Mg4Cu3Ga (P4/mmm)

This crystal was derived from Mg4Au3Ga (P4/mmm) by replacing Au by Cu.

How was it computed?
The geometry is from r2SCAN (our DFT code, 500 eV cutoff) under symmetry constraints. Values from the hybrid HSE06 (our DFT code) and PBEsol (our DFT code) follow a separate relaxation.

Computing times, on virtual CPUs of a shared AMD EPYC server
Method | k-points | One run
r2SCAN (our DFT code) | 11×11×3 | 34 s on 1 CPU
r2SCAN (VASP) | 11×11×3 | not given
PBEsol (our DFT code) | 11×11×3 | 25 s on 1 CPU
MS-B86bl (VASP) | 11×11×3 | not given
r2SCAN+SOC (our DFT code) | 11×11×3 | 80 s on 1 CPU
HSE06 (our DFT code) | 9×9×3 | 37 s on 6 CPUs
One run is the wall time to compute the 8-atom cell from scratch, at fixed geometry with those k-points, plus any analysis of its bands, orbitals and charges, which differs between methods.

The resistivity is only the part that phonons cause in a perfect, ordered crystal, by the Boltzmann equation with harmonic phonons and no thermal expansion. In tests, half of 74 compounds measured 1.1 to 2 times r2SCAN's value, or 1.2 to 2.1 times PBEsol's, in part from their defects. A quarter measured more, carbides often several times as much, and a few about a third less than was computed. The mean over directions is the inverse of the mean conductivity, and is near a polycrystal's value. HSE06 tends to make a metal's bands too wide and its moments too large, so a GGA is often nearer to measurement.

Where are the atoms?
The crystal is tetragonal, P4/mmm (No. 123), with a = 3.179 Å, c = 12.630 Å. Its sites are Mg 2g (0, 0, 0.1201), 2g (0, 0, 0.3603); Ga 1d (1/2, 1/2, 1/2); Cu 1c (1/2, 1/2, 0), 2h (1/2, 1/2, 0.2390).

What does the calculation predict?
Property | r2SCAN | HSE06 | PBEsol
Formation energy (eV/atom) | −0.080 | −0.101 | −0.080
Volume per atom (Å³) | 15.95 | 16.62 | 15.84
Resistivity from phonons at 300 K (mean over directions), in μΩ cm | n/a | n/a | 7.81
Bulk modulus (GPa) | n/a | n/a | 69

It has no band gap in r2SCAN. It has none in HSE06 either. The hybrid HSE12+SOC in our DFT code has no result, as its relaxation didn't settle in 14 steps.

What is known of its stability?
At 0 K, PBEsol finds no imaginary vibration in a supercell of 256 atoms.